Relaxed structures: Rh4Co

Films of Rh4Co with (10-11) faces were cut to different thicknesses. Each has the bulk's composition, and bare surfaces. Indices refer to the conventional cell of the ordered crystal (R-3m). On the cubic axes of the simpler crystal in which Co and Rh aren't told apart, (10-11) is of the type {733}. The in-plane lattice was held at the bulk's, and all atoms relaxed.

The (10-11) surface of Rh4Co (R-3m), 4.6 Å film, spin-polarized, relaxed in PBEsol:
10
Lattice="10.8025 0 0 -0.3249 2.6293 0 0 0 17.1057" pbc="T T F"
Rh 8.612 2.399 6.516
Rh 6.268 2.109 7.327
Rh 4.274 0.528 7.553
Co 10.568 1.306 7.574
Rh 1.868 0.231 8.327
Rh 8.285 1.024 8.778
Co 10.063 2.578 9.532
Rh 5.878 0.726 9.553
Rh 3.56 1.775 9.778
Rh 1.216 1.485 10.59

The (10-11) surface of Rh4Co (R-3m), 4.6 Å film, spin-polarized, relaxed in r2SCAN (doubtful):
10
Lattice="10.8839 0.0005 0 -0.3272 2.6482 0 0 0 17.1057" pbc="T T F"
Rh 8.697 2.419 6.473
Rh 6.295 2.122 7.272
Rh 4.306 0.532 7.551
Co 10.651 1.316 7.586
Rh 1.875 0.232 8.391
Rh 8.354 1.032 8.714
Co 10.135 2.597 9.52
Rh 5.923 0.732 9.555
Rh 3.607 1.79 9.833
Rh 1.205 1.493 10.633

The (10-11) surface of Rh4Co (R-3m), 6.9 Å film, spin-polarized, relaxed in PBEsol:
15
Lattice="10.8025 0 0 -0.3249 2.6293 0 0 0 19.3943" pbc="T T F"
Rh 8.422 2.375 6.717
Rh 4.184 0.517 7.047
Co 10.468 1.293 7.64
Rh 6.082 2.086 7.851
Rh 1.854 0.229 8.206
Rh 8.324 1.029 8.912
Rh 3.79 1.803 9.235
Co 10.153 2.589 9.697
Rh 6.038 0.746 10.159
Rh 1.504 1.521 10.482
Rh 7.974 2.32 11.188
Rh 3.746 0.463 11.544
Co 10.162 1.256 11.754
Rh 5.644 2.032 12.347
Rh 1.405 0.174 12.677

The (10-11) surface of Rh4Co (R-3m), 9.2 Å film, spin-polarized, relaxed in PBEsol:
20
Lattice="10.8025 0 0 -0.3249 2.6293 0 0 0 21.6829" pbc="T T F"
Rh 8.448 2.379 6.69
Rh 4.19 0.518 7.034
Co 10.48 1.295 7.677
Rh 6.091 2.087 7.819
Rh 1.868 0.231 8.216
Rh 8.323 1.028 8.899
Rh 3.809 1.805 9.238
Co 10.157 2.59 9.749
Rh 6.053 0.748 10.178
Rh 1.5 1.52 10.534
Rh 8.003 2.324 11.149
Rh 3.775 0.466 11.505
Co 10.148 1.254 11.934
Rh 5.694 2.038 12.445
Rh 1.504 0.186 12.784
Rh 7.96 0.984 13.467
Rh 3.412 1.756 13.864
Co 9.826 2.549 14.006
Rh 5.638 0.697 14.649
Rh 1.055 1.465 14.993

The (10-11) surface of Rh4Co (R-3m), 9.2 Å film, spin-polarized, relaxed in r2SCAN (doubtful):
20
Lattice="10.8839 0.0005 0 -0.3272 2.6482 0 0 0 21.6829" pbc="T T F"
Rh 8.52 2.397 6.672
Rh 4.262 0.527 7.009
Co 10.57 1.306 7.688
Rh 6.159 2.105 7.804
Rh 1.904 0.235 8.172
Rh 8.393 1.037 8.901
Rh 3.861 1.821 9.214
Co 10.226 2.608 9.754
Rh 6.097 0.753 10.2
Rh 1.513 1.531 10.498
Rh 8.062 2.34 11.185
Rh 3.805 0.47 11.483
Co 10.232 1.264 11.929
Rh 5.714 2.05 12.469
Rh 1.509 0.186 12.782
Rh 7.998 0.988 13.511
Rh 3.416 1.766 13.879
Co 9.888 2.566 13.995
Rh 5.639 0.697 14.674
Rh 1.055 1.475 15.011
